Crystal record: TiCoNi2Al2 (Cmmm)

The starting structure is that of NiAl (Pm-3m), with 1/3 of the Al replaced by Ti and 1/3 of the Ni replaced by Co in one ordered arrangement.

Our DFT code relaxed the cell in r2SCAN, with our DFT code's soft PAW datasets, plane waves to 500 eV, Gaussian smearing of 0.1 eV. That geometry also served for the hybrid HSE06 (our DFT code). A copy was also relaxed with PBEsol (our DFT code).

Computing times, on virtual CPUs of a shared AMD EPYC server
Method | k-points | One run
r2SCAN (our DFT code) | 10×10×13 | 85 s on 1 CPU
r2SCAN (VASP) | 10×10×13 | not given
PBEsol (our DFT code) | 10×10×13 | 39 s on 1 CPU
r2SCAN (our DFT code, second run) | 10×10×13 | 59 s on 1 CPU
HSE06 (our DFT code) | 10×10×12 | 46 s on 8 CPUs
HISS (our DFT code) | 10×10×12 | 51 s on 8 CPUs
PBEsol+DMFT (w2dynamics) | 12×10×10 | not given
One run is the wall time to compute the 6-atom cell from scratch, at fixed geometry with those k-points, plus any analysis of its bands, orbitals and charges, which differs between methods. DMFT's k-points and times are for primitive cells, which can have fewer atoms, and one run covers its bands and all the iterations of its loop.

The properties listed below are for a state with no moment on Co or Ni. HSE06 tends to make a metal's bands too wide and its moments too large, so a GGA is often nearer to measurement. The density of states is a broadened average over interpolated bands, and can be 20% or more from the value at the Fermi level itself.

The crystal is orthorhombic (Cmmm). Its primitive cell in JSON:
{"lattice_angstrom": [[2.0385, -6.2064, 0.0], [2.0385, 6.2064, 0.0], [0.0, 0.0, 2.875]], "species": ["Al", "Al", "Ti", "Co", "Ni", "Ni"], "fractional": [[0.3326, 0.6674, 0.5], [0.6674, 0.3326, 0.5], [0.0, 0.0, 0.5], [0.5, 0.5, 0.0], [0.8348, 0.1652, 0.0], [0.1652, 0.8348, 0.0]]}

Formation energy (eV/atom): r2SCAN gives −0.556, PBEsol gives −0.594
Volume per atom (Å³): r2SCAN gives 12.12, PBEsol gives 12.04
Bulk modulus (GPa): PBEsol gives 180
Density of states at E_F (states/eV per atom): r2SCAN gives 0.52, HSE06 gives 0.34, PBEsol gives 0.55
Shear modulus (GPa): PBEsol gives 74
Debye temperature from elasticity (K): PBEsol gives 496

It has no band gap in r2SCAN. It has none in HSE06 or HISS either. The force field EAM disagrees on the volume per atom, giving 13.74 Å³. Dynamical mean-field theory (PBEsol+DMFT in w2dynamics; U = 7.3 eV and J = 0.88 eV on Co d; U = 8.5 eV and J = 0.93 eV on Ni d; U = 3.7 eV and J = 0.57 eV on Ti d) describes the paramagnet at 600 K. Such results depend on U and J. The paramagnet is a Fermi liquid. It has a mass enhancement of 1.3 and no large unscreened d moment.

At 0 K, PBEsol finds no imaginary vibration at the zone centre.